Relaxed structures: Mg4IrAuIn2

In Mg4IrAuIn2, every Mg atom was replaced by Li or Cd. Each began in the structure of Mg4IrAuIn2, and the atoms and the lattice relaxed within its symmetry.

Mg4IrAuIn2 (P-6m2), relaxed in r2SCAN+SOC (our DFT code):
{"group": "P-6m2", "cell": {"a": 4.638, "c": 8.562}, "sites": [["Au", "1d", "1/3", "2/3", 0.5], ["In", "1e", "2/3", "1/3", 0], ["In", "1f", "2/3", "1/3", 0.5], ["Ir", "1a", 0, 0, 0], ["Mg", "2g", 0, 0, 0.3166], ["Mg", "2h", "1/3", "2/3", 0.1635]]}

Mg4IrAuIn2 (P-6m2), relaxed in mBEEF (VASP):
{"group": "P-6m2", "cell": {"a": 4.616, "c": 8.516}, "sites": [["Au", "1d", "1/3", "2/3", 0.5], ["In", "1e", "2/3", "1/3", 0], ["In", "1f", "2/3", "1/3", 0.5], ["Ir", "1a", 0, 0, 0], ["Mg", "2g", 0, 0, 0.3169], ["Mg", "2h", "1/3", "2/3", 0.1635]]}

Li4IrAuIn2 (P-6m2), unstable to distortion according to a learned potential, relaxed in PBEsol (our DFT code):
{"group": "P-6m2", "cell": {"a": 4.612, "c": 7.667}, "sites": [["Au", "1d", "1/3", "2/3", 0.5], ["In", "1e", "2/3", "1/3", 0], ["In", "1f", "2/3", "1/3", 0.5], ["Ir", "1a", 0, 0, 0], ["Li", "2g", 0, 0, 0.3257], ["Li", "2h", "1/3", "2/3", 0.1638]]}

Li4IrAuIn2 (P-6m2), unstable to distortion according to a learned potential, relaxed in r2SCAN+SOC (our DFT code):
{"group": "P-6m2", "cell": {"a": 4.625, "c": 7.737}, "sites": [["Au", "1d", "1/3", "2/3", 0.5], ["In", "1e", "2/3", "1/3", 0], ["In", "1f", "2/3", "1/3", 0.5], ["Ir", "1a", 0, 0, 0], ["Li", "2g", 0, 0, 0.3255], ["Li", "2h", "1/3", "2/3", 0.1644]]}

Li4IrAuIn2 (P-6m2), unstable to distortion according to a learned potential, relaxed in mBEEF (VASP):
{"group": "P-6m2", "cell": {"a": 4.594, "c": 7.667}, "sites": [["Au", "1d", "1/3", "2/3", 0.5], ["In", "1e", "2/3", "1/3", 0], ["In", "1f", "2/3", "1/3", 0.5], ["Ir", "1a", 0, 0, 0], ["Li", "2g", 0, 0, 0.3242], ["Li", "2h", "1/3", "2/3", 0.1656]]}

Li4IrAuIn2 (P-6m2), unstable to distortion according to a learned potential, relaxed in HSE06 (our DFT code):
{"group": "P-6m2", "cell": {"a": 4.629, "c": 7.772}, "sites": [["Au", "1d", "1/3", "2/3", 0.5], ["In", "1e", "2/3", "1/3", 0], ["In", "1f", "2/3", "1/3", 0.5], ["Ir", "1a", 0, 0, 0], ["Li", "2g", 0, 0, 0.3228], ["Li", "2h", "1/3", "2/3", 0.1638]]}

Cd4IrAuIn2 (P-6m2), relaxed in PBEsol (our DFT code):
{"group": "P-6m2", "cell": {"a": 4.628, "c": 8.729}, "sites": [["Au", "1d", "1/3", "2/3", 0.5], ["Cd", "2g", 0, 0, 0.3151], ["Cd", "2h", "1/3", "2/3", 0.1691], ["In", "1e", "2/3", "1/3", 0], ["In", "1f", "2/3", "1/3", 0.5], ["Ir", "1a", 0, 0, 0]]}

Cd4IrAuIn2 (P-6m2), relaxed in r2SCAN+SOC (our DFT code):
{"group": "P-6m2", "cell": {"a": 4.652, "c": 8.827}, "sites": [["Au", "1d", "1/3", "2/3", 0.5], ["Cd", "2g", 0, 0, 0.3139], ["Cd", "2h", "1/3", "2/3", 0.169], ["In", "1e", "2/3", "1/3", 0], ["In", "1f", "2/3", "1/3", 0.5], ["Ir", "1a", 0, 0, 0]]}

Cd4IrAuIn2 (P-6m2), relaxed in mBEEF (VASP):
{"group": "P-6m2", "cell": {"a": 4.636, "c": 8.858}, "sites": [["Au", "1d", "1/3", "2/3", 0.5], ["Cd", "2g", 0, 0, 0.3127], ["Cd", "2h", "1/3", "2/3", 0.1683], ["In", "1e", "2/3", "1/3", 0], ["In", "1f", "2/3", "1/3", 0.5], ["Ir", "1a", 0, 0, 0]]}

Cd4IrAuIn2 (P-6m2), relaxed in HSE06 (our DFT code):
{"group": "P-6m2", "cell": {"a": 4.664, "c": 8.854}, "sites": [["Au", "1d", "1/3", "2/3", 0.5], ["Cd", "2g", 0, 0, 0.3125], ["Cd", "2h", "1/3", "2/3", 0.1675], ["In", "1e", "2/3", "1/3", 0], ["In", "1f", "2/3", "1/3", 0.5], ["Ir", "1a", 0, 0, 0]]}

Li4IrAuIn2 (P-6m2), held on the lattice of Mg4IrAuIn2, relaxed in r2SCAN (our DFT code):
{"group": "P-6m2", "cell": {"a": 4.643, "c": 8.576}, "sites": [["Au", "1d", "1/3", "2/3", 0.5], ["In", "1e", "2/3", "1/3", 0], ["In", "1f", "2/3", "1/3", 0.5], ["Ir", "1a", 0, 0, 0], ["Li", "2g", 0, 0, 0.3178], ["Li", "2h", "1/3", "2/3", 0.1609]]}

Li4IrAuIn2 (P-6m2), held on the lattice of Mg4IrAuIn2, relaxed in PBEsol (our DFT code):
{"group": "P-6m2", "cell": {"a": 4.628, "c": 8.54}, "sites": [["Au", "1d", "1/3", "2/3", 0.5], ["In", "1e", "2/3", "1/3", 0], ["In", "1f", "2/3", "1/3", 0.5], ["Ir", "1a", 0, 0, 0], ["Li", "2g", 0, 0, 0.3181], ["Li", "2h", "1/3", "2/3", 0.1614]]}

Li4IrAuIn2 (P-6m2), held on the lattice of Mg4IrAuIn2, relaxed in r2SCAN+SOC (our DFT code):
{"group": "P-6m2", "cell": {"a": 4.638, "c": 8.562}, "sites": [["Au", "1d", "1/3", "2/3", 0.5], ["In", "1e", "2/3", "1/3", 0], ["In", "1f", "2/3", "1/3", 0.5], ["Ir", "1a", 0, 0, 0], ["Li", "2g", 0, 0, 0.3195], ["Li", "2h", "1/3", "2/3", 0.1617]]}

Li4IrAuIn2 (P-6m2), held on the lattice of Mg4IrAuIn2, relaxed in HSE06 (our DFT code):
{"group": "P-6m2", "cell": {"a": 4.656, "c": 8.541}, "sites": [["Au", "1d", "1/3", "2/3", 0.5], ["In", "1e", "2/3", "1/3", 0], ["In", "1f", "2/3", "1/3", 0.5], ["Ir", "1a", 0, 0, 0], ["Li", "2g", 0, 0, 0.3178], ["Li", "2h", "1/3", "2/3", 0.1605]]}
